Relaxed structures: FePO4

In FePO4 at 6 GPa, every Fe atom was replaced by Ni, Ga or As. Each began in the structure of FePO4, and the atoms and the lattice relaxed at 6 GPa within its symmetry.

FePO4 (I41/a), at 6 GPa, spin-polarized, relaxed in HISS:
{"group": "I4_1/a", "origin": 2, "cell": {"a": 4.418, "c": 10.809}, "sites": [["Fe", "4a", 0, 0.25, 0.125], ["O", "16f", 0.1647, 0.0018, 0.304], ["P", "4b", 0, 0.25, 0.625]]}

FePO4 (I41/a), at 6 GPa, spin-polarized, relaxed in HSE06:
{"group": "I4_1/a", "origin": 2, "cell": {"a": 4.431, "c": 10.903}, "sites": [["Fe", "4a", 0, 0.25, 0.125], ["O", "16f", 0.1656, 0.0019, 0.304], ["P", "4b", 0, 0.25, 0.625]]}

NiPO4 (I41/a), at 6 GPa, spin-polarized, relaxed in r2SCAN:
{"group": "I4_1/a", "origin": 2, "cell": {"a": 4.111, "c": 14.528}, "sites": [["Ni", "4a", 0, 0.25, 0.125], ["O", "16f", 0.2076, 0.4792, 0.6852], ["P", "4b", 0, 0.25, 0.625]]}

NiPO4 (I41/a), at 6 GPa, spin-polarized, relaxed in PBEsol:
{"group": "I4_1/a", "origin": 2, "cell": {"a": 4.142, "c": 14.183}, "sites": [["Ni", "4a", 0, 0.25, 0.125], ["O", "16f", 0.2071, 0.4813, 0.6859], ["P", "4b", 0, 0.25, 0.625]]}

NiPO4 (I41/a), at 6 GPa, spin-polarized, relaxed in HISS:
{"group": "I4_1/a", "origin": 2, "cell": {"a": 4.082, "c": 14.68}, "sites": [["Ni", "4a", 0, 0.25, 0.125], ["O", "16f", 0.2105, 0.4778, 0.6835], ["P", "4b", 0, 0.25, 0.625]]}

NiPO4 (I41/a), at 6 GPa, spin-polarized, relaxed in HSE06:
{"group": "I4_1/a", "origin": 2, "cell": {"a": 4.081, "c": 15.125}, "sites": [["Ni", "4a", 0, 0.25, 0.125], ["O", "16f", 0.2118, 0.476, 0.6831], ["P", "4b", 0, 0.25, 0.625]]}

GaPO4 (I41/a), at 6 GPa, relaxed in r2SCAN:
{"group": "I4_1/a", "origin": 2, "cell": {"a": 4.133, "c": 14.114}, "sites": [["Ga", "4a", 0, 0.25, 0.125], ["O", "16f", 0.2053, 0.4826, 0.6854], ["P", "4b", 0, 0.25, 0.625]]}

GaPO4 (I41/a), at 6 GPa, relaxed in PBEsol:
{"group": "I4_1/a", "origin": 2, "cell": {"a": 4.128, "c": 14.155}, "sites": [["Ga", "4a", 0, 0.25, 0.125], ["O", "16f", 0.2051, 0.4832, 0.6862], ["P", "4b", 0, 0.25, 0.625]]}

GaPO4 (I41/a), at 6 GPa, relaxed in HISS:
{"group": "I4_1/a", "origin": 2, "cell": {"a": 4.121, "c": 14.13}, "sites": [["Ga", "4a", 0, 0.25, 0.125], ["O", "16f", 0.2064, 0.4817, 0.684], ["P", "4b", 0, 0.25, 0.625]]}

GaPO4 (I41/a), at 6 GPa, relaxed in HSE06:
{"group": "I4_1/a", "origin": 2, "cell": {"a": 4.116, "c": 14.662}, "sites": [["Ga", "4a", 0, 0.25, 0.125], ["O", "16f", 0.2083, 0.4791, 0.6834], ["P", "4b", 0, 0.25, 0.625]]}

AsPO4 (I41/a), at 6 GPa, relaxed in r2SCAN (doubtful):
{"group": "I4_1/a", "origin": 2, "cell": {"a": 4.624, "c": 10.872}, "sites": [["As", "4a", 0, 0.25, 0.125], ["O", "16f", 0.1419, 0.4967, 0.6998], ["P", "4b", 0, 0.25, 0.625]]}

AsPO4 (I41/a), at 6 GPa, relaxed in PBEsol:
{"group": "I4_1/a", "origin": 2, "cell": {"a": 4.626, "c": 10.762}, "sites": [["As", "4a", 0, 0.25, 0.125], ["O", "16f", 0.1424, 0.4981, 0.701], ["P", "4b", 0, 0.25, 0.625]]}

AsPO4 (I41/a), at 6 GPa, relaxed in HISS:
{"group": "I4_1/a", "origin": 2, "cell": {"a": 4.6, "c": 10.735}, "sites": [["As", "4a", 0, 0.25, 0.125], ["O", "16f", 0.1419, 0.4966, 0.6997], ["P", "4b", 0, 0.25, 0.625]]}

AsPO4 (I41/a), at 6 GPa, relaxed in HSE06:
{"group": "I4_1/a", "origin": 2, "cell": {"a": 4.616, "c": 10.814}, "sites": [["As", "4a", 0, 0.25, 0.125], ["O", "16f", 0.1424, 0.4969, 0.6997], ["P", "4b", 0, 0.25, 0.625]]}
